Relaxed structures: Na3LiS4

Biaxial strain was applied to Na3LiS4 in the (0001) plane. Positive strain is tensile. The atoms and the rest of the lattice relaxed, so that the only stress is the imposed one.

Na3LiS4 (P3m1), -2% biaxial strain in the (0001) plane, relaxed in PBEsol (GPAW):
{"group": "P3m1", "cell": {"a": 4.258, "c": 20.076}, "sites": [["Li", "1a", 0, 0, 0.0026], ["Li", "1c", "2/3", "1/3", 0.3747], ["Na", "1a", 0, 0, 0.4921], ["Na", "1b", "1/3", "2/3", 0.2573], ["Na", "1b", "1/3", "2/3", 0.748], ["Na", "1c", "2/3", "1/3", 0.129], ["Na", "1c", "2/3", "1/3", 0.6201], ["Na", "1c", "2/3", "1/3", 0.8762], ["S", "1a", 0, 0, 0.2033], ["S", "1a", 0, 0, 0.3119], ["S", "1a", 0, 0, 0.694], ["S", "1a", 0, 0, 0.8021], ["S", "1b", "1/3", "2/3", 0.0559], ["S", "1b", "1/3", "2/3", 0.4374], ["S", "1b", "1/3", "2/3", 0.546], ["S", "1b", "1/3", "2/3", 0.9493]]}

Na3LiS4 (P3m1), -1% biaxial strain in the (0001) plane, relaxed in PBEsol (GPAW):
{"group": "P3m1", "cell": {"a": 4.301, "c": 19.99}, "sites": [["Li", "1a", 0, 0, 0.0025], ["Li", "1c", "2/3", "1/3", 0.3747], ["Na", "1a", 0, 0, 0.4923], ["Na", "1b", "1/3", "2/3", 0.2571], ["Na", "1b", "1/3", "2/3", 0.7481], ["Na", "1c", "2/3", "1/3", 0.1288], ["Na", "1c", "2/3", "1/3", 0.6203], ["Na", "1c", "2/3", "1/3", 0.8761], ["S", "1a", 0, 0, 0.2028], ["S", "1a", 0, 0, 0.3118], ["S", "1a", 0, 0, 0.6939], ["S", "1a", 0, 0, 0.8024], ["S", "1b", "1/3", "2/3", 0.056], ["S", "1b", "1/3", "2/3", 0.4375], ["S", "1b", "1/3", "2/3", 0.5466], ["S", "1b", "1/3", "2/3", 0.949]]}

Na3LiS4 (P3m1), +1% biaxial strain in the (0001) plane, relaxed in PBEsol (GPAW):
{"group": "P3m1", "cell": {"a": 4.388, "c": 19.832}, "sites": [["Li", "1a", 0, 0, 0.0024], ["Li", "1c", "2/3", "1/3", 0.3747], ["Na", "1a", 0, 0, 0.4928], ["Na", "1b", "1/3", "2/3", 0.2567], ["Na", "1b", "1/3", "2/3", 0.7482], ["Na", "1c", "2/3", "1/3", 0.1285], ["Na", "1c", "2/3", "1/3", 0.6207], ["Na", "1c", "2/3", "1/3", 0.8761], ["S", "1a", 0, 0, 0.2018], ["S", "1a", 0, 0, 0.3115], ["S", "1a", 0, 0, 0.6937], ["S", "1a", 0, 0, 0.8029], ["S", "1b", "1/3", "2/3", 0.0563], ["S", "1b", "1/3", "2/3", 0.4379], ["S", "1b", "1/3", "2/3", 0.5475], ["S", "1b", "1/3", "2/3", 0.9483]]}

Na3LiS4 (P3m1), +2% biaxial strain in the (0001) plane, relaxed in PBEsol (GPAW):
{"group": "P3m1", "cell": {"a": 4.432, "c": 19.756}, "sites": [["Li", "1a", 0, 0, 0.0023], ["Li", "1c", "2/3", "1/3", 0.3747], ["Na", "1a", 0, 0, 0.493], ["Na", "1b", "1/3", "2/3", 0.2565], ["Na", "1b", "1/3", "2/3", 0.7483], ["Na", "1c", "2/3", "1/3", 0.1283], ["Na", "1c", "2/3", "1/3", 0.6209], ["Na", "1c", "2/3", "1/3", 0.8761], ["S", "1a", 0, 0, 0.2014], ["S", "1a", 0, 0, 0.3114], ["S", "1a", 0, 0, 0.6936], ["S", "1a", 0, 0, 0.8032], ["S", "1b", "1/3", "2/3", 0.0565], ["S", "1b", "1/3", "2/3", 0.438], ["S", "1b", "1/3", "2/3", 0.548], ["S", "1b", "1/3", "2/3", 0.9479]]}

Na3LiS4 (P3m1), +2% biaxial strain in the (0001) plane, other dimensions held, relaxed in PBEsol (GPAW):
{"group": "P3m1", "cell": {"a": 4.432, "c": 19.909}, "sites": [["Li", "1a", 0, 0, 0.0023], ["Li", "1c", "2/3", "1/3", 0.3747], ["Na", "1a", 0, 0, 0.4928], ["Na", "1b", "1/3", "2/3", 0.2567], ["Na", "1b", "1/3", "2/3", 0.7482], ["Na", "1c", "2/3", "1/3", 0.1285], ["Na", "1c", "2/3", "1/3", 0.6207], ["Na", "1c", "2/3", "1/3", 0.8761], ["S", "1a", 0, 0, 0.202], ["S", "1a", 0, 0, 0.3112], ["S", "1a", 0, 0, 0.6939], ["S", "1a", 0, 0, 0.8027], ["S", "1b", "1/3", "2/3", 0.0562], ["S", "1b", "1/3", "2/3", 0.4382], ["S", "1b", "1/3", "2/3", 0.5474], ["S", "1b", "1/3", "2/3", 0.9484]]}
